Mg2Ga2Al3 (C2/m)

The starting structure is a calculated one from the Alexandria database (agm003312431).

How was it computed?
The geometry is from r2SCAN (our DFT code, 500 eV cutoff) under symmetry constraints. Values from PBEsol (our DFT code) and the machine-learned potential PET-MAD-S 1.6 follow a separate relaxation.

Computing times, on virtual CPUs of a shared AMD EPYC server
Method | k-points | One run
r2SCAN (our DFT code) | 11×11×6 | 97 s on 1 CPU
r2SCAN (VASP) | 11×11×6 | not given
PBEsol (our DFT code) | 11×11×6 | 48 s on 1 CPU
r2SCAN+D4 (VASP) | 11×11×6 | not given
HSE06 (our DFT code) | 10×10×6 | 41 s on 8 CPUs
PET-MAD-S 1.6 | n/a | under 1 s on 1 CPU
One run is the wall time to compute the 7-atom cell from scratch, at fixed geometry with those k-points, plus any analysis of its bands, orbitals and charges, which differs between methods.

The density of states is a broadened average over interpolated bands, and can be 20% or more from the value at the Fermi level itself.

What does the calculation predict?
Property | Method and value
Formation energy (eV/atom) | r2SCAN gives −0.057, PBEsol gives −0.064, PET-MAD-S 1.6 gives −0.049
Volume per atom (Å³) | r2SCAN gives 18.17, PBEsol gives 18.16, PET-MAD-S 1.6 gives 18.28
Bulk modulus (GPa) | PBEsol gives 63, PET-MAD-S 1.6 gives 63
Density of states at E_F (states/eV per atom) | r2SCAN gives 0.26, PBEsol gives 0.30

It has no band gap in r2SCAN, and the states at the Fermi level are mainly Al p and Ga p. It has none in HSE06 either. r2SCAN+D4 in our DFT code has no result, as its dispersion term jumps near this geometry.

What is known of its stability?
At 0 K, PBEsol finds no imaginary vibration at the zone centre.

Where are the atoms?
The crystal is monoclinic (C2/m). Its primitive cell in JSON:
{"lattice_angstrom": [[4.7557, -2.0096, -0.0222], [4.7557, 2.0096, -0.0222], [-0.521, 0.0, 6.6576]], "species": ["Mg", "Mg", "Al", "Al", "Al", "Ga", "Ga"], "fractional": [[0.3812, 0.3812, 0.6769], [0.6188, 0.6188, 0.3231], [0.0, 0.0, 0.0], [0.3114, 0.3114, 0.1244], [0.6886, 0.6886, 0.8756], [0.0942, 0.0942, 0.6427], [0.9058, 0.9058, 0.3573]]}